Relaxed structures: SrMoO4

In SrMoO4, one Sr atom in 4 was replaced by Rb, In or Hf. All runs used one cell of 24 atoms, in which the atoms and the lattice relaxed.

SrMoO4 (I41/a), relaxed in BEEF-vdW (VASP):
{"group": "I4_1/a", "origin": 2, "cell": {"a": 5.495, "c": 12.303}, "sites": [["Mo", "4b", 0, 0.25, 0.625], ["O", "16f", 0.1319, 0.0125, 0.7048], ["Sr", "4a", 0, 0.25, 0.125]]}

Rb substituting for Sr in SrMoO4 (I41/a), 1 in 4, spin-polarized, relaxed in r2SCAN (VASP):
24
Lattice="2.7613 -2.7135 -6.0728 2.7613 -2.7135 6.0728 -5.5659 -5.4702 0" pbc="T T T"
Mo 0.053 -5.386 -6.045
O -1.199 -6.254 -5.163
O 1.335 -4.629 -5.014
Rb -2.794 -5.459 -3.033
Sr 2.75 -5.438 -3.008
O 0.712 -4.036 -2.101
O -0.703 -6.935 -1.993
O -3.716 -7.055 -0.955
O 2.049 -6.824 -0.951
O 3.452 -4.051 -0.951
O -1.871 -3.864 -0.955
Sr -0.056 -5.481 -0.008
Mo 2.687 -2.776 0.028
O -1.627 -7.378 0.91
O 1.405 -3.533 1.059
O 1.508 -6.13 1.943
O 3.992 -4.746 1.943
O -4.127 -6.201 2.074
O -1.461 -4.718 2.074
Mo -2.794 -5.459 3.027
Mo 2.75 -5.438 3.004
O 2.028 -4.126 3.972
O -2.123 -6.697 4.079
Sr -2.77 -8.152 6.065

Rb substituting for Sr in SrMoO4 (I41/a), 1 in 4, spin-polarized, relaxed in PBEsol (VASP) (doubtful: it relaxed to a cell whose proportions differ from the given one's by over 8%):
24
Lattice="2.7397 -2.7262 -6.0183 2.7397 -2.7262 6.0183 -5.492 -5.4648 0" pbc="T T T"
Sr -2.729 -8.166 -6.014
O -1.161 -6.274 -5.118
O 1.337 -4.652 -4.981
Mo -0.009 -8.188 -3
Sr 2.737 -5.455 -2.995
O 0.745 -4.047 -2.055
O -0.688 -6.945 -1.952
O -3.678 -7.055 -0.982
O 2.027 -6.846 -0.964
O 3.446 -4.065 -0.964
O -1.82 -3.868 -0.982
Sr -0.03 -5.483 0.005
Mo 2.657 -2.786 0.002
Mo -2.663 -2.672 0.002
O -1.598 -7.376 0.9
O 1.396 -3.533 1.037
O 1.507 -6.153 1.947
O 3.966 -4.758 1.947
O -4.072 -6.197 2.057
O -1.426 -4.727 2.057
Rb -0.009 -8.188 3.001
Mo 2.737 -5.455 3.004
O 1.988 -4.138 3.964
O -2.071 -6.704 4.066

Rb substituting for Sr in SrMoO4 (I41/a), 1 in 4, spin-polarized, relaxed in BEEF-vdW (VASP):
24
Lattice="2.8017 -2.7723 -6.285 2.8017 -2.7723 6.285 -5.6222 -5.5632 0" pbc="T T T"
Sr -2.79 -8.305 -6.283
O -1.228 -6.326 -5.392
O 1.362 -4.781 -5.222
Mo -0.014 -8.331 -3.106
Rb -2.816 -5.559 -3.139
Sr 2.797 -5.549 -3.122
O 0.691 -4.11 -2.226
O -0.645 -7.05 -2.059
O 2.149 -6.969 -0.98
O 3.445 -4.129 -0.98
O -3.714 -7.141 -0.938
O -1.917 -3.976 -0.938
Sr -0.04 -5.585 0.002
Mo 2.722 -2.821 0.017
Mo -2.732 -2.733 0.017
O -1.602 -7.564 0.893
O 1.43 -3.546 1.063
O 1.52 -6.206 2.026
O 4.074 -4.892 2.026
O -4.166 -6.252 2.205
O -1.466 -4.865 2.205
Mo 2.797 -5.549 3.078
O 2.101 -4.216 4.059
O -2.185 -6.839 4.226

In substituting for Sr in SrMoO4 (I41/a), 1 in 4, spin-polarized, relaxed in r2SCAN (VASP):
24
Lattice="2.6853 -2.6872 -5.9029 2.6853 -2.6872 5.9029 -5.3749 -5.3786 0" pbc="T T T"
O -1.324 -6.111 -4.885
O 1.238 -4.604 -4.94
Mo -0.001 -2.688 -2.938
O -0.812 -6.779 -2.022
O 0.772 -3.946 -1.955
O -3.394 -6.759 -0.975
O 1.884 -6.819 -0.991
O -1.983 -3.996 -0.975
O 3.484 -3.932 -0.991
Mo -2.654 -8.052 0.006
Mo 2.647 -8.078 0.006
Sr -5.36 -5.371 -0.003
Sr -0.017 -5.384 -0.003
O -1.368 -7.331 1.018
O 1.445 -3.46 0.963
O -3.935 -6.168 1.948
O -1.442 -4.587 1.948
O 1.388 -6.173 2.023
O 3.981 -4.578 2.023
In -0.003 -8.065 2.939
Mo -2.689 -5.378 2.934
Sr -0.001 -2.688 2.945
O -1.88 -6.663 3.881
O 1.911 -4.118 3.948

In substituting for Sr in SrMoO4 (I41/a), 1 in 4, spin-polarized, relaxed in PBEsol (VASP) (doubtful: it relaxed to a cell whose proportions differ from the given one's by over 8%):
24
Lattice="2.6723 -2.6713 -5.8613 2.6723 -2.6713 5.8613 -5.3514 -5.3494 0" pbc="T T T"
O 1.235 -4.57 -4.899
O -1.318 -6.089 -4.845
In -2.677 -5.348 -2.931
Mo -0.002 -2.673 -2.915
O -0.818 -6.739 -1.999
O 0.778 -3.927 -1.932
O 1.866 -6.777 -0.992
O -3.392 -6.715 -0.979
O -1.963 -3.98 -0.979
O 3.475 -3.911 -0.992
Mo -2.646 -8.005 0.004
Mo 2.635 -8.033 0.004
Sr -0.015 -5.356 -0.002
Sr -5.34 -5.339 -0.002
O -1.365 -7.278 1.017
O 1.434 -3.447 0.962
O -3.921 -6.143 1.926
O -1.434 -4.552 1.926
O 1.38 -6.146 2.001
O 3.961 -4.542 2.001
Mo -2.677 -5.348 2.911
Sr -0.002 -2.673 2.923
O -1.865 -6.628 3.862
O 1.89 -4.091 3.929

In substituting for Sr in SrMoO4 (I41/a), 1 in 4, spin-polarized, relaxed in BEEF-vdW (VASP) (doubtful: this method may have relaxed the cell to another structure than the given one):
24
Lattice="2.7286 -2.765 -6.1314 2.7286 -2.765 6.1314 -5.4114 -5.4843 0" pbc="T T T"
O -1.333 -6.225 -5.102
O 1.296 -4.724 -5.116
Sr 2.74 -5.519 -3.063
O -0.715 -6.965 -2.099
O 0.743 -4.039 -2.092
O 2.004 -6.947 -0.96
O 3.476 -4.09 -0.96
O -3.388 -6.998 -0.914
O -2 -3.993 -0.914
Mo 2.722 -8.234 0.045
Sr -5.353 -5.5 -0.029
Sr -0.036 -5.491 -0.029
Mo 2.758 -2.803 0.045
O -1.326 -7.531 1.03
O 1.456 -3.548 1.015
O -3.977 -6.256 2.066
O 1.428 -6.287 2.084
O -1.412 -4.735 2.066
O 4.052 -4.75 2.084
In 0.034 -8.261 2.799
Mo -2.694 -5.496 3.055
Mo 2.74 -5.519 3.05
O -1.945 -6.791 4.032
O 2.008 -4.233 4.039

Hf substituting for Sr in SrMoO4 (I41/a), 1 in 4, spin-polarized, relaxed in r2SCAN (VASP):
24
Lattice="2.6263 -2.5899 -5.7246 2.6263 -2.5899 5.7246 -5.3199 -5.2471 0" pbc="T T T"
Mo -0.122 -5.294 -5.679
O -1.495 -5.913 -4.703
O 1.002 -4.266 -4.731
Hf -2.677 -5.23 -2.86
Mo -0.05 -7.82 -2.833
O -1.026 -6.364 -2.14
O 0.812 -3.784 -1.859
O 1.649 -6.767 -1.059
O 3.57 -3.626 -1.059
O -3.319 -6.453 -0.947
O -2.034 -4.008 -0.947
Mo -2.605 -7.757 0.046
Sr -0.033 -5.209 -0.002
Sr -0.001 -0.004 -0.002
O -1.232 -7.137 1.021
O 1.591 -3.537 0.993
O -3.8 -6.155 1.802
O -1.553 -4.306 1.802
O 1.104 -6.168 2.171
O 4.115 -4.226 2.171
Mo 2.609 -5.197 2.791
Sr -0.017 -2.607 2.85
O -1.701 -6.687 3.585
O 1.781 -4.019 3.865

Hf substituting for Sr in SrMoO4 (I41/a), 1 in 4, spin-polarized, relaxed in PBEsol (VASP) (doubtful):
24
Lattice="2.6156 -2.545 -5.6404 2.6156 -2.545 5.6404 -5.3489 -5.2074 0" pbc="T T T"
Mo -0.136 -5.249 -5.55
O -1.544 -5.858 -4.595
O 0.938 -4.109 -4.625
Mo -0.088 -7.723 -2.787
Hf -2.704 -5.178 -2.809
O -1.046 -6.29 -2.081
O 0.755 -3.726 -1.842
O 1.604 -6.711 -1.063
O 3.568 -3.527 -1.063
O -3.359 -6.383 -0.967
O -2.048 -3.973 -0.967
Sr -0.116 -10.279 -0.003
Sr -0.06 -5.168 -0.003
Mo -2.657 -7.652 0.09
O -1.248 -7.043 1.046
O 1.619 -3.584 1.015
O -3.776 -6.149 1.731
O -1.632 -4.207 1.731
O 1.076 -6.063 2.118
O 4.096 -4.176 2.118
Mo 2.586 -5.119 2.697
Sr -0.029 -2.574 2.812
O -1.746 -6.611 3.559
O 1.802 -3.968 3.798

Hf substituting for Sr in SrMoO4 (I41/a), 1 in 4, spin-polarized, relaxed in BEEF-vdW (VASP):
24
Lattice="2.6498 -2.6445 -5.912 2.6498 -2.6445 5.912 -5.3257 -5.3152 0" pbc="T T T"
O -1.464 -5.979 -4.884
O 1.086 -4.415 -4.935
Mo -0.02 -7.953 -2.93
O -1.011 -6.467 -2.255
O 0.82 -3.88 -1.945
O 1.704 -6.839 -1.065
O 3.583 -3.752 -1.065
O -3.298 -6.569 -0.944
O -2.04 -4.048 -0.944
Mo 2.546 -7.996 0.015
Mo -2.585 -7.91 0.015
Sr -5.306 -5.313 -0.004
Sr -0.033 -5.304 -0.004
O -1.225 -7.283 1.028
O 1.55 -3.531 0.977
O -3.861 -6.165 1.931
O -1.478 -4.452 1.931
O 1.144 -6.275 2.276
O 4.142 -4.316 2.276
Hf -0.02 -7.953 2.927
Mo 2.643 -5.296 2.946
Sr -0.007 -2.651 2.939
O -1.678 -6.795 3.657
O 1.817 -4.067 3.967
